FeRuCuAl3 (I4/mmm)

FeRuCuAl3 was modelled from Fe2CuAl3 (P4/mmm) by replacing 50% of the Fe by Ru in an ordered pattern.

The DFT code relaxed the cell in r2SCAN, with the DFT code's soft PAW datasets, plane waves to 500 eV, Gaussian smearing of 0.1 eV. A copy was also relaxed with the hybrid HSE06 and PBEsol.

Computing times, on virtual CPUs of a shared AMD EPYC server
Method | k-points | One run
r2SCAN | 8×8×8 | 91 s on 1 CPU
PBEsol | 8×8×8 | 63 s on 1 CPU
r2SCAN (second run) | 8×8×8 | 57 s on 1 CPU
HSE06 | 8×8×8 | 1.7 min on 12 CPUs
One run is the wall time to compute the 12-atom cell from scratch, at fixed geometry with those k-points, plus any analysis of its bands, orbitals and charges, which differs between methods.

The properties listed below are for a state with no moment on Fe. HSE06 tends to make a metal's bands too wide and its moments too large, so a GGA is often nearer to measurement. The density of states is a broadened average over interpolated bands, and can be 20% or more from the value at the Fermi level itself.

The crystal is tetragonal (I4/mmm). Its primitive cell in POSCAR format:
FeRuCuAl3
1.0
0 0 -4.2122
-4.2122 0 0
2.1061 8.536 2.1061
Al Ru Fe Cu
6 2 2 2
Direct
0.25 0.75 0.5
0.75 0.25 0.5
0.0888 0.5888 0.1776
0.5888 0.0888 0.1776
0.4112 0.9112 0.8224
0.9112 0.4112 0.8224
0.1646 0.1646 0.3292
0.8354 0.8354 0.6708
0.6635 0.6635 0.3271
0.3365 0.3365 0.6729
0 0 0
0.5 0.5 0

Formation energy (eV/atom): r2SCAN gives −0.396, HSE06 gives −0.362, PBEsol gives −0.435
Volume per atom (Å³): r2SCAN gives 12.62, HSE06 gives 12.65, PBEsol gives 12.55
Bulk modulus (GPa): PBEsol gives 175
Density of states within 0.4 eV of E_F (states/eV per atom): r2SCAN gives 0.59, HSE06 gives 0.24, PBEsol gives 0.70
Shear modulus (GPa): PBEsol gives 97
Debye temperature from elasticity (K): PBEsol gives 544

It has no band gap in r2SCAN, and the states at the Fermi level are mainly Fe d and Ru d. It has none in HSE06 either.

At 0 K, r2SCAN finds no imaginary vibration at the zone centre. Its r2SCAN energy of mixing from Fe2CuAl3 and Ru2CuAl3 in the P4/mmm structure is +16 meV/atom.